Tetragonal MoAu4Zn from first principles

MoAu4Zn was modelled from MoPd4Zn (P4/mmm) by replacing Pd by Au.

Method
We optimised the atoms and lattice with plane-wave PBEsol in our DFT code, keeping the symmetry. For comparison we relaxed it with the machine-learned potential MACE-MPA-0.

Computing times, on virtual CPUs of a shared AMD EPYC server
Method | k-points | One run
PBEsol (our DFT code) | 14×14×4 | 40 s on 1 CPU
r2SCAN (our DFT code) | 14×14×4 | 63 s on 1 CPU
TM (VASP) | 14×14×4 | not given
HSE06 (our DFT code) | 11×11×3 | 43 s on 6 CPUs
MACE-MPA-0 | n/a | under 1 s on 1 CPU
One run is the wall time to compute the 6-atom cell from scratch, at fixed geometry with those k-points, plus any analysis of its bands, orbitals and charges, which differs between methods.

A machine-learned potential finds that this structure, once disturbed, distorts and gains at least 16 meV per atom. In a related crystal, the Drude plasma energy (mean over directions) still moved with a finer grid through the Fermi surface. PBEsol: This metal's shear constants change too much with the k-mesh or smearing to give. The plasma energy is the unscreened one, from the bands' slopes on the Fermi surface, which was sampled on a fine grid of its own, and not on the k-mesh. It is not the plasmon's energy, which is shifted by transitions between bands. Among metals that have been measured, Drude fits to optical data mostly come within 10% of such values for simple and noble metals. They are up to about 40% lower for transition metals and their compounds, and lower still for strongly correlated ones. The mean over directions is a root mean square. Spin-orbit coupling can matter with Au: in tests on metals with 5d elements, it lowered the plasma energy by 5% typically and 17% at most. The product ρλ of resistivity and mean free path follows from the Fermi surface alone, which was sampled on a fine grid of its own, and not on the k-mesh. It assumes one mean free path λ for all electrons, and gives neither ρ nor λ by itself. The smaller it is, the less resistivity a thin film's or wire's surfaces add. As a guide to real films it is rough: among metals that have been measured, fits to resistivity against thickness match it for some, and are larger for most, at times tenfold. The mean over directions is a harmonic one, and can be far from the value in any one direction: here the values in the basal plane and along c differ by a factor of up to 2.1. Spin-orbit coupling can matter with Au: in tests on W and Pt, it raised ρλ by 10 to 25%.

Properties
Formation energy (eV/atom): PBEsol gives −0.009, MACE-MPA-0 gives 0.015
Volume per atom (Å³): PBEsol gives 16.05, MACE-MPA-0 gives 16.77
Drude plasma energy (mean over directions), in eV: PBEsol gives 6.37
Resistivity times mean free path, ρλ (mean over directions), in 10⁻¹⁶ Ω m²: PBEsol gives 10.06

It has no band gap in PBEsol, and the states at the Fermi level are mainly Mo d and Au d. It has none in HSE06 either.

Stability
At 0 K, PBEsol finds no imaginary vibration at the zone centre, though MACE-MPA-0 finds it unstable, with imaginary vibration in a supercell of 24 atoms (down to 104i cm⁻¹).

Structure
The crystal is tetragonal (P4/mmm). Its primitive cell in extended XYZ format, in Å:
6
Lattice="2.8504 0 0 0 2.8504 0 0 0 11.852" pbc="T T T"
Zn 1.425 1.425 5.926
Mo 0 0 0
Au 0 0 4.117
Au 0 0 7.735
Au 1.425 1.425 1.955
Au 1.425 1.425 9.897